Magnetic moments of Ba3SmCrTe6 (R-3c)

The starting structure is that of Ba3GdInS6 (R-3c), with Gd replaced by Sm, In replaced by Cr, and S replaced by Te.

VASP relaxed the atoms and the lattice in PBE, with PBE PAW potentials (Cr_pv, Te, Ba_sv_GW, Sm_3), a 520 eV cutoff, Gaussian smearing of 0.05 eV and 3×3×3 k-points along the computed cell's own vectors. The spins are collinear and spin–orbit coupling is left out, so no moment has an orbital part. An atom's moment is the part within a sphere round it, so the atoms' moments needn't add up to the cell's. In a test, such moments on V to Ni lay typically 0.2 to 0.4 μB from measured ordered moments. In a test, a search of spin orders like the one below ended with antiparallel spins for three in four known antiferromagnets, and with parallel ones for seven in eight ferromagnets.

Computing times, on virtual CPUs of a shared Intel Xeon server
Method | k-points | Work | Runs | Total CPU time
PBE (VASP) | 3×3×3 | 1 cell of 22 atoms, relaxed | 5 | 3.2 h
A total includes any relaxation, mostly from another method's geometry, and further runs for band edges, spin states, other properties or references, whose cells and meshes can differ.

The 4f electrons of Sm are frozen in the core, as in Sm³⁺, so no computed moment includes theirs. By Hund's rules the free ion has 0.71 μB, from spin and orbit together, and a crystal's field can lower that. The PBE formation energy is against the pure elements, each relaxed by the same method. It includes the fitted corrections of Wang et al. (2021) that the Materials Project uses: −0.422 eV for each Te. In a test on known compounds, such values lay typically 0.05 eV per atom from measured enthalpies, and over 0.18 in one case of ten. It doesn't show whether the crystal is stable against other compounds.

The crystal is trigonal (R-3c). Its 22-atom cell in POSCAR format:
Ba3SmCrTe6
1.0
6.6782 3.8557 5.0888
-6.6782 3.8557 5.0888
0 -7.7113 5.0888
Cr Te Ba Sm
2 12 6 2
Direct
0.5 0.5 0.5
0 0 0
0.543 0.4195 0.2064
0.2064 0.543 0.4195
0.4195 0.2064 0.543
0.043 0.7064 0.9195
0.9195 0.043 0.7064
0.7064 0.9195 0.043
0.457 0.5805 0.7936
0.7936 0.457 0.5805
0.5805 0.7936 0.457
0.957 0.2936 0.0805
0.0805 0.957 0.2936
0.2936 0.0805 0.957
0.6339 0.25 0.8661
0.8661 0.6339 0.25
0.25 0.8661 0.6339
0.1339 0.3661 0.75
0.75 0.1339 0.3661
0.3661 0.75 0.1339
0.25 0.25 0.25
0.75 0.75 0.75

Spin moments in μB, without the 4f electrons of Sm, in the same order of atoms:
PBE: 3.06 −3.06 −0.04 −0.04 −0.04 0.04 0.04 0.04 −0.04 −0.04 −0.04 0.04 0.04 0.04 0.00 0.00 0.00 0.00 0.00 0.00 0.00 0.00

Net spin moment of the 22-atom cell, without the 4f electrons of Sm: PBE gives 0.00 μB
Formation energy: PBE gives −1.587 eV/atom
Volume: PBE gives 35.74 Å³ per atom

In PBE the state given has antiparallel spins that cancel, and a gap at the computed k-points. Its spins started with sizes of 4 μB on Cr. The crystal was first relaxed from a start with parallel spins, and one other pattern of signs was then tried at that geometry. That lay 4 meV per atom of Cr below the first state, so it was relaxed in its turn and is the one given. The first had parallel spins, with a net moment of 6.00 μB for this cell. So small a difference leaves the true order open. The relaxation kept the symmetry of the atoms and their starting spins. Any distortions of under 0.02 Å were then averaged out.